Relaxed structures: RuCo2Ag

Films of RuCo2Ag with (11-20) faces were cut to different thicknesses. Each has the bulk's composition, and bare surfaces. The in-plane lattice was held at the bulk's, and all atoms relaxed.

RuCo2Ag (P3m1), spin-polarized, relaxed in r2SCAN:
{"group": "P3m1", "cell": {"a": 2.65, "c": 8.703}, "sites": [["Ag", "1c", "2/3", "1/3", 0.8847], ["Co", "1a", 0, 0, 0.1515], ["Co", "1c", "2/3", "1/3", 0.3653], ["Ru", "1a", 0, 0, 0.5984]]}

The (11-20) surface of RuCo2Ag (P3m1), 3.9 Å film, spin-polarized, relaxed in r2SCAN:
12
Lattice="8.7011 0 0 0 4.5898 0 0 0 15.6328" pbc="T T F"
Ag 1.031 0.786 6.328
Ru 3.459 3.816 6.621
Co 5.458 0.647 6.682
Co 7.479 3.936 6.689
Ru 3.415 1.53 7.816
Co 7.385 1.551 7.816
Co 5.547 3.034 7.816
Ag 1.007 3.053 7.816
Co 7.479 3.936 8.944
Co 5.458 0.647 8.951
Ru 3.459 3.816 9.012
Ag 1.031 0.786 9.305

The (11-20) surface of RuCo2Ag (P3m1), 3.9 Å film, spin-polarized, relaxed in PBEsol:
12
Lattice="8.5436 0 0 0 4.5602 0 0 0 15.6328" pbc="T T F"
Ag 1.01 0.768 6.337
Ru 3.398 3.874 6.648
Co 5.393 0.649 6.665
Co 7.282 3.882 6.726
Co 7.308 1.516 7.816
Ru 3.385 1.571 7.816
Co 5.419 2.906 7.816
Ag 0.984 3.023 7.816
Co 7.282 3.882 8.907
Co 5.393 0.649 8.968
Ru 3.398 3.874 8.985
Ag 1.01 0.768 9.296

The (11-20) surface of RuCo2Ag (P3m1), 5.3 Å film, spin-polarized, relaxed in r2SCAN:
16
Lattice="8.7011 0 0 0 4.5898 0 0 0 16.9492" pbc="T T F"
Ag 0.99 0.789 6.256
Ru 3.436 3.86 6.64
Co 5.539 0.637 6.817
Co 7.457 3.922 6.843
Ru 3.412 1.524 7.703
Co 5.477 2.982 7.745
Ag 1.036 3.055 7.72
Co 7.458 1.589 7.773
Co 5.477 0.688 9.204
Ag 1.036 0.761 9.229
Ru 3.412 3.819 9.246
Co 7.458 3.884 9.176
Co 7.457 1.627 10.106
Co 5.539 2.932 10.132
Ru 3.436 1.565 10.309
Ag 0.99 3.084 10.694

The (11-20) surface of RuCo2Ag (P3m1), 5.3 Å film, spin-polarized, relaxed in PBEsol:
16
Lattice="8.5436 0 0 0 4.5602 0 0 0 16.9492" pbc="T T F"
Ag 0.989 0.778 6.281
Ru 3.416 3.877 6.685
Co 5.411 0.621 6.806
Co 7.304 3.911 6.854
Ru 3.338 1.537 7.746
Ag 1.005 3.032 7.714
Co 7.322 1.553 7.805
Co 5.389 2.931 7.789
Co 7.322 3.834 9.144
Co 5.389 0.651 9.16
Ag 1.005 0.752 9.236
Ru 3.338 3.817 9.203
Co 7.304 1.631 10.095
Co 5.411 2.901 10.143
Ru 3.416 1.596 10.264
Ag 0.989 3.058 10.668

The (11-20) surface of RuCo2Ag (P3m1), 6.6 Å film, spin-polarized, relaxed in r2SCAN:
20
Lattice="8.7011 0 0 0 4.5898 0 0 0 18.2656" pbc="T T F"
Ag 1.025 0.767 6.213
Ru 3.487 3.846 6.607
Co 5.501 0.706 6.746
Co 7.45 3.953 6.837
Ag 1.036 3.041 7.643
Ru 3.437 1.539 7.774
Co 5.496 3.019 7.837
Co 7.4 1.593 7.891
Co 5.502 0.636 9.133
Ag 0.99 0.754 9.133
Ru 3.397 3.813 9.133
Co 7.46 3.769 9.133
Co 7.4 1.593 10.374
Co 5.496 3.019 10.428
Ru 3.437 1.539 10.491
Ag 1.036 3.041 10.623
Co 7.45 3.953 11.429
Co 5.501 0.706 11.52
Ru 3.487 3.846 11.658
Ag 1.025 0.767 12.053

The (11-20) surface of RuCo2Ag (P3m1), 6.6 Å film, spin-polarized, relaxed in PBEsol:
20
Lattice="8.5436 0 0 0 4.5602 0 0 0 18.2656" pbc="T T F"
Ag 0.985 0.751 6.236
Ru 3.41 3.893 6.676
Co 5.444 0.689 6.754
Co 7.271 3.896 6.844
Ru 3.386 1.55 7.741
Ag 0.993 3.013 7.664
Co 7.302 1.536 7.898
Co 5.401 2.955 7.863
Ag 1.022 0.737 9.133
Co 5.354 0.747 9.133
Ru 3.392 3.756 9.133
Co 7.283 3.796 9.133
Co 7.302 1.536 10.367
Co 5.401 2.955 10.403
Ru 3.386 1.55 10.524
Ag 0.993 3.013 10.602
Co 7.271 3.896 11.422
Co 5.444 0.689 11.512
Ru 3.41 3.893 11.589
Ag 0.985 0.751 12.029

The (11-20) surface of RuCo2Ag (P3m1), 7.9 Å film, spin-polarized, relaxed in r2SCAN:
24
Lattice="8.7011 0 0 0 4.5898 0 0 0 19.582" pbc="T T F"
Ag 1.038 0.753 6.185
Ru 3.519 3.809 6.589
Co 5.527 0.66 6.859
Co 7.477 3.953 6.925
Ag 1.057 3.03 7.598
Ru 3.409 1.511 7.762
Co 5.499 2.993 7.828
Co 7.434 1.619 7.896
Ag 0.992 0.743 9.076
Ru 3.424 3.828 9.124
Co 5.45 0.745 9.235
Co 7.38 3.896 9.25
Co 7.38 1.601 10.332
Co 5.45 3.04 10.347
Ru 3.424 1.533 10.458
Ag 0.992 3.038 10.506
Co 7.434 3.913 11.686
Co 5.499 0.698 11.754
Ru 3.409 3.805 11.82
Ag 1.057 0.735 11.984
Co 7.477 1.658 12.657
Co 5.527 2.955 12.723
Ru 3.519 1.514 12.993
Ag 1.038 3.048 13.397

The (11-20) surface of RuCo2Ag (P3m1), 7.9 Å film, spin-polarized, relaxed in PBEsol:
24
Lattice="8.5436 0 0 0 4.5602 0 0 0 19.582" pbc="T T F"
Ag 1.005 0.744 6.207
Ru 3.444 3.855 6.663
Co 5.433 0.685 6.79
Co 7.282 3.911 6.897
Ag 1.008 3.009 7.613
Ru 3.379 1.537 7.742
Co 7.296 1.55 7.905
Co 5.398 2.967 7.9
Ag 0.991 0.737 9.081
Ru 3.39 3.808 9.14
Co 5.369 0.744 9.172
Co 7.268 3.815 9.196
Ru 3.39 1.527 10.443
Co 7.268 1.535 10.386
Co 5.369 3.024 10.41
Ag 0.991 3.017 10.501
Co 5.398 0.687 11.682
Co 7.296 3.83 11.677
Ru 3.379 3.817 11.84
Ag 1.008 0.729 11.969
Co 7.282 1.631 12.685
Co 5.433 2.965 12.792
Ru 3.444 1.575 12.919
Ag 1.005 3.024 13.375
